Relaxed structures: LaAu

One point defect at a time was put into strained LaAu: La vacancy; H interstitial; B interstitial. The perfect cell has 24 atoms. Its lattice was held, and the atoms relaxed.

LaAu (Cmcm), under -0.5% of biaxial strain in the (001) plane, relaxed in PBEsol:
{"group": "Cmcm", "cell": {"a": 3.912, "b": 11.313, "c": 4.792}, "sites": [["Au", "4c", 0, 0.4144, 0.25], ["La", "4c", 0, 0.1361, 0.25]]}

LaAu (Cmcm), under -0.5% of biaxial strain in the (001) plane, relaxed in r2SCAN:
{"group": "Cmcm", "cell": {"a": 3.912, "b": 11.313, "c": 4.931}, "sites": [["Au", "4c", 0, 0.4123, 0.25], ["La", "4c", 0, 0.1347, 0.25]]}

A neutral La vacancy in LaAu (Cmcm), under -0.5% of biaxial strain in the (001) plane, 24-atom cell, relaxed in PBEsol:
{"group": "Imm2", "cell": {"a": 9.584, "b": 11.735, "c": 11.313}, "sites": [["Au", "2a", 0, 0, 0.2115], ["Au", "2b", 0, 0.5, 0.6959], ["Au", "4c", 0.2466, 0, 0.0357], ["Au", "4d", 0, 0.1611, 0.7142], ["Au", "4d", 0, 0.3198, 0.2129], ["Au", "8e", 0.2463, 0.1741, 0.5433], ["La", "2a", 0, 0, 0.4894], ["La", "4c", 0.2361, 0.5, 0.2498], ["La", "4d", 0, 0.1666, 0.988], ["La", "4d", 0, 0.3319, 0.4873], ["La", "8e", 0.2434, 0.3364, 0.7663]]}

A neutral La vacancy in LaAu (Cmcm), under -0.5% of biaxial strain in the (001) plane, 24-atom cell, relaxed in r2SCAN:
{"group": "Imm2", "cell": {"a": 9.862, "b": 11.735, "c": 11.313}, "sites": [["Au", "2a", 0, 0, 0.213], ["Au", "2b", 0, 0.5, 0.701], ["Au", "4c", 0.2458, 0, 0.0335], ["Au", "4d", 0, 0.1627, 0.716], ["Au", "4d", 0, 0.3215, 0.2155], ["Au", "8e", 0.2442, 0.1748, 0.5407], ["La", "2a", 0, 0, 0.491], ["La", "4c", 0.236, 0.5, 0.2483], ["La", "4d", 0, 0.1692, 0.9889], ["La", "4d", 0, 0.3332, 0.4895], ["La", "8e", 0.2444, 0.3363, 0.765]]}

A neutral H interstitial in LaAu (Cmcm), under -0.5% of biaxial strain in the (001) plane, 24-atom cell, relaxed in PBEsol:
{"group": "Imm2", "cell": {"a": 9.584, "b": 11.735, "c": 11.313}, "sites": [["Au", "2a", 0, 0, 0.2888], ["Au", "2b", 0, 0.5, 0.7893], ["Au", "4c", 0.2461, 0, 0.4556], ["Au", "4d", 0, 0.1585, 0.7903], ["Au", "4d", 0, 0.319, 0.2978], ["Au", "8e", 0.2498, 0.1671, 0.9604], ["H", "2b", 0, 0.5, 0.133], ["La", "2a", 0, 0, 0.0102], ["La", "2b", 0, 0.5, 0.5119], ["La", "4c", 0.2279, 0.5, 0.2344], ["La", "4d", 0, 0.1631, 0.5161], ["La", "4d", 0, 0.334, 0.0152], ["La", "8e", 0.246, 0.3332, 0.7391]]}

A neutral H interstitial in LaAu (Cmcm), under -0.5% of biaxial strain in the (001) plane, 24-atom cell, relaxed in r2SCAN:
{"group": "Imm2", "cell": {"a": 9.862, "b": 11.735, "c": 11.313}, "sites": [["Au", "2a", 0, 0, 0.2872], ["Au", "2b", 0, 0.5, 0.7876], ["Au", "4c", 0.245, 0, 0.4582], ["Au", "4d", 0, 0.1588, 0.7881], ["Au", "4d", 0, 0.3182, 0.296], ["Au", "8e", 0.25, 0.3331, 0.4623], ["H", "2b", 0, 0.5, 0.1311], ["La", "2a", 0, 0, 0.0088], ["La", "2b", 0, 0.5, 0.5115], ["La", "4c", 0.2268, 0.5, 0.2357], ["La", "4d", 0, 0.1633, 0.5151], ["La", "4d", 0, 0.334, 0.0134], ["La", "8e", 0.2465, 0.3335, 0.7404]]}

A neutral B interstitial in LaAu (Cmcm), under -0.5% of biaxial strain in the (001) plane, 24-atom cell, relaxed in PBEsol:
{"group": "Imm2", "cell": {"a": 9.584, "b": 11.735, "c": 11.313}, "sites": [["Au", "2a", 0, 0, 0.2807], ["Au", "2b", 0, 0.5, 0.7852], ["Au", "4c", 0.2394, 0, 0.4528], ["Au", "4d", 0, 0.1791, 0.7906], ["Au", "4d", 0, 0.3352, 0.2939], ["Au", "8e", 0.2484, 0.1693, 0.9592], ["B", "2b", 0, 0.5, 0.194], ["La", "2a", 0, 0, 0.0035], ["La", "2b", 0, 0.5, 0.5079], ["La", "4c", 0.2321, 0, 0.7352], ["La", "4d", 0, 0.1694, 0.5092], ["La", "4d", 0, 0.3452, 0.0166], ["La", "8e", 0.2463, 0.1651, 0.2364]]}

A neutral B interstitial in LaAu (Cmcm), under -0.5% of biaxial strain in the (001) plane, 24-atom cell, relaxed in r2SCAN:
{"group": "Imm2", "cell": {"a": 9.862, "b": 11.735, "c": 11.313}, "sites": [["Au", "2a", 0, 0, 0.2788], ["Au", "2b", 0, 0.5, 0.7826], ["Au", "4c", 0.2377, 0, 0.4554], ["Au", "4d", 0, 0.1775, 0.7881], ["Au", "4d", 0, 0.3331, 0.2919], ["Au", "8e", 0.248, 0.1692, 0.9615], ["B", "2b", 0, 0.5, 0.1924], ["La", "2a", 0, 0, 0.0026], ["La", "2b", 0, 0.5, 0.5061], ["La", "4c", 0.2355, 0, 0.7362], ["La", "4d", 0, 0.1697, 0.5084], ["La", "4d", 0, 0.3455, 0.0145], ["La", "8e", 0.2467, 0.165, 0.2382]]}
